Orthorhombic Y3GeTe2 from first principles

The starting structure is a calculated one, made by putting other elements into a structure from the Materials Project or the Crystallography Open Database and relaxing it with the learned potential PET-OMat.

Our DFT code relaxed the cell in r2SCAN, with our DFT code's soft PAW datasets, plane waves to 500 eV, Gaussian smearing of 0.1 eV. A copy was also relaxed with PBEsol (our DFT code) and the machine-learned potential PET-OMat-S.

Computing times, on virtual CPUs of a shared AMD EPYC server
Method | k-points | One run
r2SCAN (our DFT code) | 9×9×9 | 1.7 min on 1 CPU
r2SCAN (GPAW) | 9×9×9 | not given
PBEsol (our DFT code) | 9×9×9 | 68 s on 1 CPU
r2SCAN+SOC (our DFT code) | 9×9×9 | 2.2 min on 2 CPUs
HSE06 (our DFT code) | 9×9×9 | 42 s on 16 CPUs
HISS (our DFT code) | 9×9×9 | 97 s on 16 CPUs
PET-OMat-S | n/a | under 1 s on 1 CPU
One run is the wall time to compute the 6-atom cell from scratch, at fixed geometry with those k-points, plus any analysis of its bands, orbitals and charges, which differs between methods.

The density of states is a broadened average over interpolated bands, and can be 20% or more from the value at the Fermi level itself.

Property | Method and value
Formation energy (eV/atom) | r2SCAN gives −1.514, PBEsol gives −1.337, PET-OMat-S gives −1.300
Volume per atom (Å³) | r2SCAN gives 28.25, PBEsol gives 27.05, PET-OMat-S gives 28.27
Bulk modulus (GPa) | PBEsol gives 68, PET-OMat-S gives 59
Density of states at E_F (states/eV per atom) | r2SCAN gives 0.32, PBEsol gives 0.33
Shear modulus (GPa) | PBEsol gives 40, PET-OMat-S gives 32
Debye temperature from elasticity (K) | PBEsol gives 283, PET-OMat-S gives 257
Highest phonon at Γ (cm⁻¹) | PBEsol gives 208, PET-OMat-S gives 198

It has no band gap in r2SCAN, and the states at the Fermi level are mainly Y d. It has none in HSE06 or HISS either.

At 0 K, PBEsol finds no imaginary vibration at the zone centre.

The crystal is orthorhombic (Immm). Its primitive cell in fractional coordinates:
a, b, c = 4.274, 6.057, 7.523 Å; α, β, γ = 113.74°, 106.51°, 90°
Ge 0 0.5 0
Y 0 0 0
Y 0.6456 0.6456 0.2912
Y 0.3544 0.3544 0.7088
Te 0.3269 0.8269 0.6538
Te 0.6731 0.1731 0.3462